Magnetic moments of Nd2Mn3Al9 (Cmcm)

The starting structure is that of Y2Co3Al9 (Cmcm), with Y replaced by Nd, and Co replaced by Mn.

VASP relaxed the atoms and the lattice in PBE, with PBE PAW potentials (Al, Mn_pv, Nd_3), a 520 eV cutoff, Gaussian smearing of 0.1 eV and 4×4×3 k-points along the computed cell's own vectors. The spins are collinear and spin–orbit coupling is left out, so no moment has an orbital part. An atom's moment is the part within a sphere round it, so the atoms' moments needn't add up to the cell's. In a test, such moments on V to Ni lay typically 0.2 to 0.4 μB from measured ordered moments. In a test, a search of spin orders like the one below ended with antiparallel spins for three in four known antiferromagnets, and with parallel ones for seven in eight ferromagnets.

Computing times, on virtual CPUs of a shared Intel Xeon server
Method | k-points | Work | Runs | Total CPU time
PBE (VASP) | 4×4×3 | 1 cell of 28 atoms, relaxed | 6 | 4.7 h
A total includes any relaxation, mostly from another method's geometry, and further runs for band edges, spin states, other properties or references, whose cells and meshes can differ.

The 4f electrons of Nd are frozen in the core, as in Nd³⁺, so no computed moment includes theirs. By Hund's rules the free ion has 3.27 μB, from spin and orbit together, and a crystal's field can lower that. The PBE formation energy is against the pure elements, each relaxed by the same method, and has no fitted corrections. In a test on known compounds, such values lay typically 0.05 eV per atom from measured enthalpies, and over 0.18 in one case of ten. It doesn't show whether the crystal is stable against other compounds.

Net spin moment of the 28-atom cell, without the 4f electrons of Nd: PBE gives 14.79 μB
Formation energy: PBE gives −0.321 eV/atom
Volume: PBE gives 17.61 Å³ per atom

In PBE the state given has parallel spins, and no gap or one of under 0.1 eV. Its spins started with sizes of 4 μB on Mn. The crystal was first relaxed from a start with parallel spins, and two other patterns of signs were then tried at that geometry. The first state is the one given. The nearest other had antiparallel spins that cancel, and lay 49 meV per atom of Mn above it. An order that wasn't tried may lie lower. The relaxation kept the symmetry of the atoms and their starting spins. Any distortions of under 0.02 Å were then averaged out.

The crystal is orthorhombic (Cmcm). Its 28-atom cell in JSON:
{"lattice_angstrom": [[6.5706, -3.8524, 0.0], [6.5706, 3.8524, 0.0], [0.0, 0.0, 9.74]], "species": ["Al", "Al", "Al", "Al", "Al", "Al", "Al", "Al", "Al", "Al", "Al", "Al", "Al", "Al", "Al", "Al", "Al", "Al", "Mn", "Mn", "Mn", "Mn", "Mn", "Mn", "Nd", "Nd", "Nd", "Nd"], "fractional": [[0.8696, 0.1304, 0.25], [0.1304, 0.8696, 0.75], [0.6594, 0.3406, 0.5512], [0.3406, 0.6594, 0.0512], [0.6594, 0.3406, 0.9488], [0.3406, 0.6594, 0.4488], [0.45, 0.3381, 0.25], [0.55, 0.6619, 0.75], [0.6619, 0.55, 0.25], [0.3381, 0.45, 0.75], [0.6643, 0.0083, 0.0746], [0.3357, 0.9917, 0.5746], [0.9917, 0.3357, 0.4254], [0.0083, 0.6643, 0.9254], [0.3357, 0.9917, 0.9254], [0.6643, 0.0083, 0.4254], [0.0083, 0.6643, 0.5746], [0.9917, 0.3357, 0.0746], [0.0, 0.0, 0.0], [0.0, 0.0, 0.5], [0.6736, 0.6736, 0.0], [0.3264, 0.3264, 0.5], [0.3264, 0.3264, 0.0], [0.6736, 0.6736, 0.5], [0.3291, 0.994, 0.25], [0.6709, 0.006, 0.75], [0.006, 0.6709, 0.25], [0.994, 0.3291, 0.75]]}

Spin moments in μB, without the 4f electrons of Nd, in the same order of atoms:
PBE: −0.02 −0.02 −0.03 −0.03 −0.03 −0.03 −0.03 −0.03 −0.03 −0.03 −0.03 −0.03 −0.03 −0.03 −0.03 −0.03 −0.03 −0.03 2.61 2.61 2.56 2.56 2.56 2.56 −0.08 −0.08 −0.08 −0.08